Relaxed structures: HfO2

In strained HfO2, one Hf atom in 10 was replaced by Nb or Pd. All runs used one cell of 30 atoms, in which the atoms and the lattice normal to the strained plane relaxed.

HfO2 (I41/amd), under -0.5% of biaxial strain in the (001) plane, relaxed in PBEsol (VASP):
{"group": "I4_1/amd", "origin": 2, "cell": {"a": 3.953, "c": 10.53}, "sites": [["Hf", "4b", 0, 0.25, 0.375], ["O", "8e", 0, 0.25, 0.1736]]}

Nb substituting for Hf in HfO2 (I41/amd), under -0.5% of biaxial strain in the (001) plane, 1 in 10, spin-polarized, relaxed in PBEsol (VASP):
{"group": "I-4", "cell": {"a": 8.839, "c": 10.481}, "sites": [["Hf", "2d", 0, 0.5, 0.75], ["Hf", "8g", 0.1004, 0.2005, 0.249], ["Hf", "8g", 0.1007, 0.7001, 0.5001], ["Nb", "2a", 0, 0, 0], ["O", "4e", 0, 0, 0.1956], ["O", "4f", 0, 0.5, 0.5483], ["O", "8g", 0.0981, 0.7013, 0.7022], ["O", "8g", 0.0992, 0.1998, 0.4508], ["O", "8g", 0.1, 0.1995, 0.0472], ["O", "8g", 0.1007, 0.7012, 0.2974]]}

Pd substituting for Hf in HfO2 (I41/amd), under -0.5% of biaxial strain in the (001) plane, 1 in 10, relaxed in PBEsol (VASP):
{"group": "I-4", "cell": {"a": 8.839, "c": 10.38}, "sites": [["Hf", "2d", 0, 0.5, 0.75], ["Hf", "8g", 0.0972, 0.1998, 0.2458], ["Hf", "8g", 0.1009, 0.7011, 0.5036], ["O", "4e", 0, 0, 0.192], ["O", "4f", 0, 0.5, 0.5487], ["O", "8g", 0.0966, 0.197, 0.4492], ["O", "8g", 0.0971, 0.7037, 0.7058], ["O", "8g", 0.0999, 0.1992, 0.0391], ["O", "8g", 0.1031, 0.699, 0.2994], ["Pd", "2a", 0, 0, 0]]}
